Relaxed structures: Hf4Zr3Ti

In Hf4Zr3Ti, one Zr atom in 12 (site 1 of 2) was replaced by Y or W. All runs used one cell of 32 atoms, in which the atoms and the lattice relaxed.

Hf4Zr3Ti (Pmn21), relaxed in PBEsol:
{"group": "Pmn2_1", "cell": {"a": 9.988, "b": 6.288, "c": 5.437}, "sites": [["Hf", "2a", 0, 0.1235, 0], ["Hf", "2a", 0, 0.8736, 0.4938], ["Hf", "4b", 0.2468, 0.8748, 0.8311], ["Ti", "2a", 0, 0.6309, 0.9953], ["Zr", "2a", 0, 0.378, 0.4887], ["Zr", "4b", 0.2482, 0.3767, 0.8252]]}

Hf4Zr3Ti (Pmn21), relaxed in HSE06:
{"group": "Pmn2_1", "cell": {"a": 10.094, "b": 6.391, "c": 5.547}, "sites": [["Hf", "2a", 0, 0.1237, 0.001], ["Hf", "2a", 0, 0.8739, 0.494], ["Hf", "4b", 0.2467, 0.8739, 0.8309], ["Ti", "2a", 0, 0.6296, 0.9945], ["Zr", "2a", 0, 0.3772, 0.49], ["Zr", "4b", 0.2486, 0.3771, 0.8244]]}

Hf4Zr3Ti (Pmn21), relaxed in HSE12:
{"group": "Pmn2_1", "cell": {"a": 10.106, "b": 6.394, "c": 5.555}, "sites": [["Hf", "2a", 0, 0.1241, 0.0013], ["Hf", "2a", 0, 0.8742, 0.494], ["Hf", "4b", 0.2467, 0.8737, 0.8308], ["Ti", "2a", 0, 0.6292, 0.9942], ["Zr", "2a", 0, 0.3771, 0.4906], ["Zr", "4b", 0.2488, 0.3771, 0.8242]]}

Y substituting for Zr (site 1 of 2) in Hf4Zr3Ti (Pmn21), 1 in 12, relaxed in r2SCAN:
32
Lattice="0 6.396 5.5428 0 -6.3958 5.5425 10.1011 0 0" pbc="T T T"
Hf 2.497 0.811 0.951
Hf 7.604 0.811 0.951
Zr 0 -2.41 2.841
Ti 5.051 -2.355 2.794
Hf 0 0.765 2.805
Hf 5.051 0.782 2.762
Zr 2.557 -3.991 3.729
Zr 7.544 -3.991 3.729
Hf 2.567 -0.801 3.705
Hf 7.534 -0.801 3.705
Zr 2.57 2.371 3.765
Zr 7.531 2.371 3.765
Ti 0 -4.047 5.528
Hf 0 -0.771 5.508
Zr 5.051 -3.988 5.603
Hf 5.051 -0.796 5.563
Ti 0 2.332 5.608
Zr 5.051 2.415 5.62
Hf 0 5.644 5.562
Hf 5.051 5.595 5.58
Zr 2.536 -2.402 6.473
Zr 7.565 -2.402 6.473
Hf 2.498 0.785 6.495
Hf 7.603 0.785 6.495
Zr 2.506 3.994 6.505
Zr 7.595 3.994 6.505
Ti 5.051 -2.351 8.343
Hf 0 0.833 8.345
Hf 5.051 0.778 8.305
Y 0 -2.421 8.366
Hf 2.579 -0.768 9.277
Hf 7.522 -0.768 9.277

Y substituting for Zr (site 1 of 2) in Hf4Zr3Ti (Pmn21), 1 in 12, relaxed in PBEsol:
32
Lattice="0 6.3071 5.4535 0 -6.3061 5.4524 10.0136 0 0" pbc="T T T"
Hf 2.478 0.801 0.931
Hf 7.535 0.801 0.931
Ti 5.007 -2.327 2.744
Hf 5.007 0.782 2.727
Zr 0 -2.381 2.793
Hf 0 0.759 2.764
Hf 2.545 -0.792 3.642
Hf 7.468 -0.792 3.642
Zr 2.533 -3.933 3.669
Zr 7.48 -3.933 3.669
Zr 2.545 2.344 3.7
Zr 7.468 2.344 3.7
Ti 0 -3.988 5.435
Hf 0 -0.766 5.425
Zr 5.007 -3.921 5.511
Hf 5.007 -0.793 5.482
Ti 0 2.3 5.517
Zr 5.007 2.39 5.523
Hf 5.007 5.511 5.496
Hf 0 5.563 5.48
Zr 2.513 -2.371 6.371
Zr 7.5 -2.371 6.371
Hf 2.479 0.78 6.385
Hf 7.535 0.78 6.385
Zr 2.484 3.935 6.399
Zr 7.53 3.935 6.399
Y 0 -2.389 8.231
Ti 5.007 -2.325 8.204
Hf 0 0.828 8.215
Hf 5.007 0.773 8.179
Hf 2.558 -0.764 9.121
Hf 7.456 -0.764 9.121

Y substituting for Zr (site 1 of 2) in Hf4Zr3Ti (Pmn21), 1 in 12, relaxed in HSE06:
32
Lattice="0 6.4153 5.5648 0 -6.4156 5.5651 10.1206 0 0" pbc="T T T"
Hf 2.501 0.821 0.95
Hf 7.62 0.821 0.95
Zr 0 -2.42 2.844
Ti 5.06 -2.373 2.807
Hf 0 0.776 2.821
Hf 5.06 0.789 2.774
Zr 2.558 -3.997 3.747
Zr 7.562 -3.997 3.747
Hf 2.57 -0.81 3.717
Hf 7.55 -0.81 3.717
Zr 2.572 2.385 3.783
Zr 7.548 2.385 3.783
Hf 0 -0.782 5.537
Ti 0 -4.047 5.555
Zr 5.06 -4 5.617
Hf 5.06 -0.803 5.589
Ti 0 2.356 5.627
Zr 5.06 2.423 5.636
Hf 0 5.648 5.584
Hf 5.06 5.606 5.605
Zr 2.544 -2.417 6.502
Zr 7.576 -2.417 6.502
Hf 2.503 0.795 6.518
Hf 7.617 0.795 6.518
Zr 2.515 4 6.535
Zr 7.606 4 6.535
Hf 5.06 0.787 8.341
Y 0 -2.43 8.392
Ti 5.06 -2.368 8.377
Hf 0 0.838 8.384
Hf 2.582 -0.778 9.31
Hf 7.539 -0.778 9.31

Y substituting for Zr (site 1 of 2) in Hf4Zr3Ti (Pmn21), 1 in 12, relaxed in HSE12:
32
Lattice="0 6.4209 5.5712 0 -6.4217 5.572 10.1279 0 0" pbc="T T T"
Hf 2.501 0.823 0.951
Hf 7.627 0.823 0.951
Zr 0 -2.422 2.846
Ti 5.064 -2.376 2.812
Hf 0 0.778 2.825
Hf 5.064 0.79 2.776
Hf 2.572 -0.812 3.722
Hf 7.556 -0.812 3.722
Zr 2.56 -4 3.753
Zr 7.568 -4 3.753
Zr 2.573 2.388 3.787
Zr 7.555 2.388 3.787
Hf 0 -0.786 5.545
Ti 0 -4.049 5.565
Zr 5.064 -4.005 5.623
Hf 5.064 -0.802 5.595
Ti 0 2.36 5.632
Zr 5.064 2.425 5.642
Hf 0 5.649 5.588
Hf 5.064 5.612 5.61
Zr 2.548 -2.42 6.512
Zr 7.58 -2.42 6.512
Hf 2.504 0.795 6.526
Hf 7.624 0.795 6.526
Zr 2.519 4.003 6.544
Zr 7.609 4.003 6.544
Hf 5.064 0.787 8.35
Y 0 -2.432 8.4
Ti 5.064 -2.37 8.39
Hf 0 0.836 8.395
Hf 2.583 -0.781 9.321
Hf 7.545 -0.781 9.321

W substituting for Zr (site 1 of 2) in Hf4Zr3Ti (Pmn21), 1 in 12, relaxed in r2SCAN:
32
Lattice="0 6.392 5.5054 0 -6.3695 5.4795 9.9992 0 0" pbc="T T T"
Hf 2.502 0.756 0.891
Hf 7.497 0.756 0.891
Ti 5 -2.332 2.739
Hf 0 0.928 2.721
Zr 0 -2.397 2.833
Hf 5 0.743 2.766
Zr 2.512 -3.972 3.703
Zr 7.487 -3.972 3.703
Hf 2.5 -0.793 3.673
Hf 7.5 -0.793 3.673
Zr 2.502 2.439 3.661
Zr 7.497 2.439 3.661
Ti 0 -4.08 5.513
Hf 5 -0.837 5.529
Hf 0 -0.701 5.521
Ti 0 2.386 5.487
Hf 0 5.61 5.505
Hf 5 5.568 5.491
Zr 5 -3.911 5.598
Zr 5 2.43 5.561
Hf 2.496 0.833 6.391
Hf 7.503 0.833 6.391
Zr 2.454 3.981 6.442
Zr 7.545 3.981 6.442
Zr 2.34 -2.404 6.526
Zr 7.659 -2.404 6.526
Ti 5 -2.304 8.204
Hf 0 0.786 8.221
Hf 5 0.811 8.266
W 0 -2.415 8.617
Hf 2.48 -0.81 9.119
Hf 7.519 -0.81 9.119

W substituting for Zr (site 1 of 2) in Hf4Zr3Ti (Pmn21), 1 in 12, relaxed in PBEsol:
32
Lattice="0 6.3049 5.4262 0 -6.2739 5.3905 9.9269 0 0" pbc="T T T"
Hf 2.48 0.745 0.874
Hf 7.447 0.745 0.874
Ti 4.963 -2.297 2.703
Hf 4.963 0.744 2.722
Hf 0 0.921 2.696
Zr 0 -2.36 2.791
Zr 2.492 -3.913 3.643
Zr 7.435 -3.913 3.643
Hf 2.482 -0.782 3.616
Hf 7.445 -0.782 3.616
Zr 2.49 2.407 3.602
Zr 7.437 2.407 3.602
Ti 0 -4 5.432
Hf 4.963 -0.815 5.448
Ti 0 2.362 5.401
Hf 0 5.525 5.425
Hf 4.963 5.494 5.421
Zr 4.963 -3.848 5.504
Hf 0 -0.706 5.456
Zr 4.963 2.406 5.474
Hf 2.476 0.823 6.291
Hf 7.451 0.823 6.291
Zr 2.44 3.922 6.349
Zr 7.487 3.922 6.349
Zr 2.345 -2.376 6.415
Zr 7.582 -2.376 6.415
Ti 4.963 -2.261 8.075
Hf 0 0.795 8.113
Hf 4.963 0.818 8.14
W 0 -2.364 8.46
Hf 2.471 -0.795 8.974
Hf 7.456 -0.795 8.974

W substituting for Zr (site 1 of 2) in Hf4Zr3Ti (Pmn21), 1 in 12, relaxed in HSE06:
32
Lattice="0 6.4076 5.5289 0 -6.3902 5.5089 10.0058 0 0" pbc="T T T"
Hf 2.505 0.769 0.896
Hf 7.501 0.769 0.896
Ti 5.003 -2.351 2.746
Hf 0 0.923 2.724
Zr 0 -2.407 2.832
Hf 5.003 0.756 2.782
Zr 2.51 -3.978 3.725
Zr 7.496 -3.978 3.725
Hf 2.503 -0.802 3.69
Hf 7.503 -0.802 3.69
Zr 2.491 2.447 3.691
Zr 7.515 2.447 3.691
Ti 0 -4.095 5.53
Hf 0 -0.706 5.542
Ti 0 2.394 5.506
Hf 0 5.624 5.531
Hf 5.003 5.578 5.521
Zr 5.003 -3.927 5.609
Hf 5.003 -0.847 5.56
Zr 5.003 2.436 5.577
Hf 2.497 0.841 6.424
Hf 7.509 0.841 6.424
Zr 2.456 3.987 6.474
Zr 7.55 3.987 6.474
Zr 2.336 -2.417 6.566
Zr 7.67 -2.417 6.566
Ti 5.003 -2.336 8.248
Hf 0 0.793 8.254
Hf 5.003 0.816 8.307
W 0 -2.442 8.667
Hf 2.479 -0.817 9.165
Hf 7.527 -0.817 9.165

W substituting for Zr (site 1 of 2) in Hf4Zr3Ti (Pmn21), 1 in 12, relaxed in HSE12:
32
Lattice="0 6.416 5.5377 0 -6.3964 5.5152 10.0093 0 0" pbc="T T T"
Hf 2.509 0.771 0.896
Hf 7.501 0.771 0.896
Ti 5.005 -2.36 2.746
Hf 0 0.922 2.72
Zr 0 -2.409 2.837
Hf 5.005 0.761 2.79
Zr 2.51 -3.98 3.727
Zr 7.5 -3.98 3.727
Hf 2.505 -0.805 3.692
Hf 7.504 -0.805 3.692
Zr 2.482 2.448 3.699
Zr 7.527 2.448 3.699
Ti 0 -4.107 5.532
Hf 0 -0.694 5.542
Ti 0 2.401 5.518
Hf 0 5.638 5.543
Hf 5.005 5.585 5.532
Zr 5.005 -3.93 5.613
Hf 5.005 -0.852 5.57
Zr 5.005 2.438 5.579
Hf 2.501 0.848 6.433
Hf 7.508 0.848 6.433
Zr 2.453 3.994 6.481
Zr 7.556 3.994 6.481
Zr 2.315 -2.42 6.58
Zr 7.694 -2.42 6.58
Ti 5.005 -2.348 8.266
Hf 0 0.797 8.262
Hf 5.005 0.82 8.32
W 0 -2.437 8.689
Hf 2.477 -0.816 9.178
Hf 7.533 -0.816 9.178
